Relaxed structures: Mg15Sc

One point defect at a time was put into Mg15Sc: Mg vacancy (site 5 of 5); H interstitial. The perfect cell has 48 atoms. Its lattice was held, and the atoms relaxed.

Mg15Sc (P-6m2), relaxed in r2SCAN:
{"group": "P-6m2", "cell": {"a": 6.413, "c": 10.22}, "sites": [["Mg", "1b", 0, 0, 0.5], ["Mg", "2h", "1/3", "2/3", 0.2451], ["Mg", "3j", 0.5037, 0.0075, 0], ["Mg", "3k", 0.0018, 0.5009, 0.5], ["Mg", "6n", 0.3308, 0.1654, 0.2505], ["Sc", "1a", 0, 0, 0]]}

Mg15Sc (P-6m2), relaxed in PBEsol:
{"group": "P-6m2", "cell": {"a": 6.404, "c": 10.173}, "sites": [["Mg", "1b", 0, 0, 0.5], ["Mg", "2h", "1/3", "2/3", 0.2458], ["Mg", "3j", 0.5033, 0.0067, 0], ["Mg", "3k", 0.0014, 0.5007, 0.5], ["Mg", "6n", 0.3303, 0.1652, 0.2496], ["Sc", "1a", 0, 0, 0]]}

A neutral Mg vacancy (site 5 of 5) in Mg15Sc (P-6m2), 48-atom cell, relaxed in r2SCAN:
47
Lattice="0 0 10.2197 0 11.1082 0 -9.62 5.5541 0" pbc="T T T"
Mg -4.781 2.767 0.007
Mg -1.643 2.771 0
Sc -9.613 5.559 0.007
Mg -0.014 5.592 0
Mg -1.58 8.311 0.007
Sc -6.414 11.1 0.007
Mg -3.203 11.146 0.006
Mg -8.048 13.863 0.006
Sc -3.242 5.574 0.054
Mg -6.368 3.739 2.495
Mg 0 3.703 2.509
Mg -3.216 9.199 2.495
Mg -3.198 3.702 2.573
Mg -8.009 6.484 2.562
Mg -1.599 6.473 2.573
Mg -6.413 9.248 2.562
Mg -7.996 12.033 2.566
Mg -4.82 12.015 2.564
Mg -1.592 12.017 2.566
Mg -9.609 14.829 2.564
Mg -3.24 5.573 5.041
Mg -4.815 2.784 5.114
Mg -1.596 2.782 5.118
Mg -0.001 5.545 5.118
Mg -9.614 5.554 5.115
Mg -6.392 5.563 5.086
Mg -8.011 8.328 5.108
Mg -4.807 8.308 5.086
Mg -1.612 8.332 5.114
Mg -6.41 11.103 5.115
Mg -3.212 11.087 5.107
Mg -8.001 13.901 5.107
Mg -1.595 0.921 7.661
Mg -3.206 3.737 7.666
Mg -8.029 6.471 7.655
Mg -4.794 6.471 7.653
Mg -1.633 6.463 7.666
Mg -9.609 9.25 7.712
Mg -6.412 9.272 7.655
Mg -3.215 9.264 7.71
Mg -0.006 9.268 7.664
Mg -8.008 12.029 7.661
Mg -4.822 12.033 7.664
Mg -6.424 14.815 7.71
Mg -6.422 5.603 10.207
Mg -7.985 8.313 10.216
Mg -4.857 8.314 10.207

A neutral Mg vacancy (site 5 of 5) in Mg15Sc (P-6m2), 48-atom cell, relaxed in PBEsol:
47
Lattice="0 0 10.1734 0 11.0923 0 -9.6062 5.5461 0" pbc="T T T"
Mg -4.777 2.763 0.006
Mg -1.636 2.766 0.001
Sc -9.596 5.55 0.009
Mg -6.402 5.593 0.002
Sc -3.227 5.561 0.037
Mg -0.012 5.58 0.001
Mg -4.843 8.294 0.002
Mg -1.579 8.301 0.006
Sc -6.403 11.082 0.009
Mg -3.197 11.122 0.007
Mg -8.029 13.846 0.007
Mg -6.355 3.742 2.493
Mg -3.202 3.711 2.549
Mg -0.003 3.699 2.505
Mg -7.996 6.476 2.543
Mg -1.613 6.464 2.549
Mg -6.404 9.233 2.543
Mg -3.216 9.178 2.493
Mg -7.982 12.015 2.546
Mg -4.816 11.996 2.544
Mg -1.588 11.998 2.546
Mg -9.595 14.811 2.544
Mg -3.243 5.57 5.011
Mg -4.808 2.777 5.09
Mg -1.597 2.779 5.091
Mg -9.6 5.546 5.092
Mg -0.003 5.54 5.091
Mg -6.381 5.56 5.058
Mg -8.002 8.317 5.087
Mg -4.803 8.293 5.058
Mg -1.607 8.321 5.09
Mg -6.401 11.087 5.092
Mg -3.208 11.073 5.084
Mg -7.992 13.88 5.084
Mg -1.589 0.916 7.635
Mg -3.202 3.732 7.633
Mg -8.018 6.461 7.631
Mg -4.786 6.46 7.627
Mg -1.631 6.453 7.633
Mg -6.402 9.26 7.631
Mg -0.003 9.259 7.639
Mg -7.992 12.01 7.635
Mg -4.818 12.012 7.639
Mg -6.413 3.704 7.669
Mg -9.598 9.239 7.669
Mg -3.212 9.248 7.669
Mg -7.98 8.305 10.171

A neutral H interstitial in Mg15Sc (P-6m2), 48-atom cell, relaxed in r2SCAN:
49
Lattice="0 0 10.2197 0 11.1082 0 -9.62 5.5541 0" pbc="T T T"
H -4.771 12.056 0.584
Mg -0.039 3.68 2.499
Mg -1.644 6.445 2.547
Mg -8.068 6.462 2.547
Mg -4.834 6.455 2.549
Mg -3.232 9.219 2.5
Mg -0.033 9.249 2.549
Mg -6.449 9.25 2.545
Mg -8.04 12.006 2.545
Mg -6.459 14.808 2.5
Mg -3.243 3.7 2.558
Mg -4.865 12.002 2.592
Mg -1.624 12.004 2.558
Mg -1.632 2.76 5.102
Mg -6.451 5.532 5.099
Mg -3.243 5.538 5.098
Mg -0.035 5.52 5.099
Mg -8.064 8.318 5.099
Mg -4.84 8.315 5.104
Mg -1.642 8.31 5.099
Mg -6.467 11.077 5.1
Mg -3.235 11.066 5.09
Mg -0.032 11.085 5.098
Mg -8.046 13.867 5.104
Mg -4.861 13.882 5.09
Mg -3.243 3.693 7.641
Mg -1.648 6.443 7.649
Mg -8.07 6.46 7.649
Mg -4.858 12.006 7.582
Mg -1.63 12.007 7.641
Mg -0.044 3.677 7.698
Mg -4.834 6.445 7.652
Mg -3.243 9.223 7.696
Mg -6.449 9.254 7.661
Mg -0.042 9.254 7.652
Mg -8.037 12.005 7.661
Mg -6.461 14.797 7.696
Mg -1.671 2.738 10.21
Mg -4.833 2.817 10.178
Sc -3.238 5.525 10.212
Mg -6.461 5.596 10.209
Mg -0.024 5.566 10.208
Mg -8.018 8.304 10.208
Mg -4.871 8.293 10.212
Mg -1.591 8.269 10.209
Sc -6.393 11.12 10.214
Mg -3.183 11.068 10.178
Sc -0.041 11.095 10.212
Mg -8.08 13.852 10.212

A neutral H interstitial in Mg15Sc (P-6m2), 48-atom cell, relaxed in PBEsol:
49
Lattice="0 0 10.1734 0 11.0923 0 -9.6062 5.5461 0" pbc="T T T"
H -4.762 12.04 0.573
Mg -3.241 3.694 2.535
Mg -0.041 3.674 2.495
Mg -4.825 6.445 2.526
Mg -1.645 6.434 2.527
Mg -8.059 6.451 2.527
Mg -6.441 9.24 2.526
Mg -3.23 9.207 2.496
Mg -0.033 9.238 2.526
Mg -8.027 11.986 2.526
Mg -1.623 11.984 2.535
Mg -6.45 14.784 2.496
Mg -4.862 11.983 2.586
Mg -1.632 2.755 5.077
Mg -6.442 5.527 5.074
Mg -3.239 5.53 5.074
Mg -0.036 5.513 5.076
Mg -8.052 8.305 5.076
Mg -4.836 8.301 5.08
Mg -1.637 8.296 5.074
Mg -6.458 11.061 5.084
Mg -3.231 11.052 5.071
Mg -0.032 11.068 5.074
Mg -8.037 13.846 5.08
Mg -4.852 13.861 5.071
Mg -3.236 3.693 7.613
Mg -8.061 6.45 7.622
Mg -4.824 6.436 7.625
Mg -1.647 6.433 7.622
Mg -6.44 9.244 7.635
Mg -0.041 9.243 7.625
Mg -8.023 11.986 7.635
Mg -4.85 11.989 7.569
Mg -1.622 11.989 7.613
Mg -0.045 3.672 7.655
Mg -3.238 9.207 7.651
Mg -6.454 14.777 7.651
Mg -4.832 2.83 10.13
Mg -3.167 11.039 10.13
Mg -1.671 2.733 10.163
Sc -3.233 5.52 10.164
Mg -6.451 5.587 10.162
Mg -0.026 5.553 10.162
Mg -8.012 8.293 10.162
Mg -4.859 8.286 10.165
Mg -1.589 8.258 10.162
Sc -6.385 11.104 10.17
Sc -0.038 11.078 10.164
Mg -8.062 13.833 10.165
